Computed properties of Hf4ZnGeC2 (P-6m2)

Hf4ZnGeC2 was built from Hf4AuGeC2 (P-6m2) by replacing Au by Zn.

Structure relaxed by r2SCAN in our DFT code. Also run on that structure: the hybrid HSE06 (our DFT code). Relaxed separately: PBEsol (our DFT code) and the machine-learned potential PET-OMAD-S.

Computing times, on virtual CPUs of a shared Intel Xeon server
Method | k-points | One run
r2SCAN (our DFT code) | 14×14×3 | 2.4 min on 1 CPU
r2SCAN (GPAW) | 14×14×3 | not given
PBEsol (our DFT code) | 14×14×3 | 2.1 min on 1 CPU
v2-sregTM (VASP) | 14×14×3 | not given
r2SCAN+SOC (our DFT code) | 14×14×3 | 7.7 min on 6 CPUs
HSE06 (our DFT code) | 11×11×3 | 80 s on 8 CPUs
PET-OMAD-S | n/a | under 1 s on 1 CPU
One run is the wall time to compute the 8-atom cell from scratch, at fixed geometry with those k-points, plus any analysis of its bands, orbitals and charges, which differs between methods.

The formation energy's elemental references include diamond-cubic C. HSE06 tends to make a metal's bands too wide and its moments too large, so a GGA is often nearer to measurement. The density of states is a broadened average over interpolated bands, and can be 20% or more from the value at the Fermi level itself. A review of the runs doubts the density of states, as the average over energy may be far from the value at the Fermi level itself, and can even change the other way.

The crystal is hexagonal (P-6m2). Its primitive cell in fractional coordinates:
a, b, c = 3.279, 3.279, 13.806 Å; α, β, γ = 90°, 90°, 120°
C 0.6667 0.3333 0.2546
C 0.6667 0.3333 0.7454
Ge 0.3333 0.6667 0.5
Hf 0 0 0.3449
Hf 0 0 0.6551
Hf 0.3333 0.6667 0.1636
Hf 0.3333 0.6667 0.8364
Zn 0 0 0

Property | Method and value
Formation energy (eV/atom) | r2SCAN gives −0.782, PBEsol gives −0.737, PET-OMAD-S gives −0.755
Volume per atom (Å³) | r2SCAN gives 16.07, PBEsol gives 15.75, PET-OMAD-S gives 15.72
Bulk modulus (GPa) | PBEsol gives 147, PET-OMAD-S gives 137
Density of states at E_F (states/eV per atom) | r2SCAN gives 0.37, HSE06 gives 0.30, PBEsol gives 0.47
Shear modulus (GPa) | PBEsol gives 87, PET-OMAD-S gives 80
Debye temperature from elasticity (K) | PBEsol gives 363, PET-OMAD-S gives 347
Highest phonon at Γ (cm⁻¹) | PBEsol gives 600, PET-OMAD-S gives 595

It has no band gap in r2SCAN, and the states at the Fermi level are mainly Hf d. It has none in HSE06 either.

At 0 K, PET-OMAD-S finds no imaginary vibration in a supercell of 32 atoms.